Computed properties of Ta8Co3Ni (P422)

This crystal was built from Ta2Co (I4/mcm) by replacing 25% of the Co by Ni in an ordered pattern.

PBE: plane-wave DFT (VASP), gave the structure
PET-OMat-S: machine-learned potential, relaxed for itself

Computing times, on virtual CPUs of a shared server
Method | k-points | One run
PBE (VASP) | 7×5×5 | 4.7 min on 2 CPUs
PET-OMat-S | n/a | under 1 s on 1 CPU
One run is the wall time to compute the 12-atom cell from scratch, at fixed geometry with those k-points, plus any analysis of its bands, orbitals and charges, which differs between methods.

The density of states is a broadened average over interpolated bands, and can be 20% or more from the value at the Fermi level itself. The properties listed below are for a state with no moment on Co or Ni.

Property | PBE | PET-OMat-S
Formation energy (eV/atom) | −0.249 | −0.243
Volume per atom (Å³) | 15.60 | 15.56
Bulk modulus (GPa) | n/a | 210
Density of states within 0.4 eV of E_F (states/eV per atom) | 0.93 | n/a

It has no band gap in PBE, and the states at the Fermi level are mainly Ta d and Co d.

At 0 K, PET-OMat-S finds no imaginary vibration in a supercell of 24 atoms. Its PBE energy of mixing from Ta2Co and Ta2Ni in the I4/mcm structure is −4 meV/atom.

Tetragonal, P422 (No. 89), with a = 6.152 Å, c = 4.947 Å
Ni 1a (0, 0, 0)
Co 1d (1/2, 1/2, 1/2), 1b (0, 0, 1/2), 1c (1/2, 1/2, 0)
Ta 8p (0.162, 0.341, 0.251)